Relaxed structures: InGa6AlN8

The amount of C in InGa6AlN8 was varied, by putting it in place of one N atom (site 6 of 8) in cells of 32 and 16 atoms. In each cell the atoms and the lattice relaxed.

InGa6AlN8 (Pm), relaxed in PBEsol:
{"group": "Pm", "cell": {"a": 5.225, "b": 3.21, "c": 11.176, "beta": 90.12}, "sites": [["Al", "1b", 0.003, 0.5, 0.8337], ["Ga", "1a", 0.0009, 0, 0.5937], ["Ga", "1a", 0.4962, 0, 0.4221], ["Ga", "1a", 0.5007, 0, 0.9139], ["Ga", "1a", 0.9995, 0, 0.0727], ["Ga", "1b", 0.4983, 0.5, 0.1613], ["Ga", "1b", 0.5004, 0.5, 0.6697], ["In", "1b", 0.9983, 0.5, 0.3314], ["N", "1a", 0.1218, 0, 0.9081], ["N", "1a", 0.1311, 0, 0.4344], ["N", "1a", 0.6243, 0, 0.0803], ["N", "1a", 0.6253, 0, 0.587], ["N", "1b", 0.1244, 0.5, 0.6753], ["N", "1b", 0.1264, 0.5, 0.1505], ["N", "1b", 0.5895, 0.5, 0.3317], ["N", "1b", 0.635, 0.5, 0.8343]]}

C substituting for N (site 6 of 8) in InGa6AlN8 (Pm), 6.25% C, relaxed in PBEsol:
32
Lattice="-5.25 -3.2146 0.0078 5.25 -3.2146 -0.0078 -0.0244 -3.2146 11.2082" pbc="T T T"
Ga 0.015 -6.429 0.815
Ga -0.024 -3.215 0.814
N -1.997 -3.215 0.923
N 3.303 -3.215 0.909
N 0.656 -4.825 1.718
N 0.656 -1.604 1.718
Ga -2.647 -4.83 1.812
Ga 2.603 -4.814 1.804
N -2.169 -4.823 3.728
In -0.032 -4.827 3.721
N 3.081 -4.821 3.72
In -0.032 -1.602 3.721
Ga -2.666 -3.215 4.734
Ga 2.588 -3.215 4.73
N 0.674 -6.429 4.877
N 0.675 -3.215 4.858
N -1.98 -6.429 6.578
N -1.986 -3.215 6.576
Ga -0.021 -3.215 6.633
Ga -0.014 -6.429 6.662
N 0.64 -8.05 7.541
Ga -2.642 -4.823 7.509
N 0.64 -4.808 7.541
Ga 2.608 -4.821 7.501
Al -0.004 -8.057 9.322
N -1.923 -4.821 9.335
Al -0.004 -4.801 9.322
N 3.327 -4.823 9.327
N -4.61 -6.429 10.189
Ga -2.617 -6.429 10.246
C 0.643 -6.429 10.209
Ga 2.608 -6.429 10.239

C substituting for N (site 6 of 8) in InGa6AlN8 (Pm), 12.5% C, spin-polarized, relaxed in PBEsol:
16
Lattice="0 -3.1926 0 -5.2896 0 -0.0015 0.0044 0 -11.2965" pbc="T T T"
Ga -5.275 0 -10.448
N -1.957 0 -10.354
N -4.606 -1.596 -9.527
Ga -2.654 -1.596 -9.462
N -2.17 -1.596 -7.537
In -0.033 -1.596 -7.543
Ga -2.682 0 -6.526
N -4.596 0 -6.392
N -1.992 0 -4.681
Ga -0.021 0 -4.623
N -4.637 -1.596 -3.73
Ga -2.663 -1.596 -3.737
Al -0.026 -1.596 -1.973
N -1.919 -1.596 -1.917
C -4.58 0 -0.98
Ga -2.601 0 -0.955
